Relaxed structures: Mg2TiGeO6

One point defect at a time was put into Mg2TiGeO6: Ge vacancy; Cu interstitial. The perfect cell has 40 atoms. Its lattice was held, and the atoms relaxed.

A neutral Ge vacancy in Mg2TiGeO6 (R3), 40-atom cell, spin-polarized, relaxed in LDA (VASP):
{"group": "R3", "cell": {"a": 9.946, "c": 13.609}, "sites": [["Ge", "9b", 0.0017, 0.5005, 0.1509], ["Mg", "3a", 0, 0, 0.3462], ["Mg", "3a", 0, 0, 0.6416], ["Mg", "9b", 0.0027, 0.5001, 0.6418], ["Mg", "9b", 0.0067, 0.5045, 0.3564], ["O", "9b", 0.0092, 0.3562, 0.2436], ["O", "9b", 0.0115, 0.8461, 0.2571], ["O", "9b", 0.0149, 0.8289, 0.5749], ["O", "9b", 0.0162, 0.6726, 0.0889], ["O", "9b", 0.0249, 0.2058, 0.0839], ["O", "9b", 0.1533, 0.4813, 0.0849], ["O", "9b", 0.1601, 0.0174, 0.7534], ["O", "9b", 0.1764, 0.6896, 0.5802], ["Ti", "3a", 0, 0, 0.8535], ["Ti", "9b", 0.0147, 0.5098, 0.8539]]}

A neutral Cu interstitial in Mg2TiGeO6 (R3), 40-atom cell, spin-polarized, relaxed in LDA (VASP):
{"group": "R3", "cell": {"a": 9.946, "c": 13.609}, "sites": [["Cu", "3a", 0, 0, 0.9963], ["Ge", "3a", 0, 0, 0.1686], ["Ge", "9b", 0.0011, 0.5043, 0.1494], ["Mg", "3a", 0, 0, 0.3665], ["Mg", "3a", 0, 0, 0.6353], ["Mg", "9b", 0.0032, 0.5026, 0.3567], ["Mg", "9b", 0.1683, 0.8316, 0.9791], ["O", "9b", 0.0025, 0.3543, 0.2452], ["O", "9b", 0.0118, 0.8566, 0.252], ["O", "9b", 0.0143, 0.8258, 0.5777], ["O", "9b", 0.0145, 0.1719, 0.0922], ["O", "9b", 0.0217, 0.6785, 0.0869], ["O", "9b", 0.1524, 0.4803, 0.0884], ["O", "9b", 0.1651, 0.0203, 0.7463], ["O", "9b", 0.1695, 0.6828, 0.5736], ["Ti", "3a", 0, 0, 0.8318], ["Ti", "9b", 0.163, 0.334, 0.187]]}
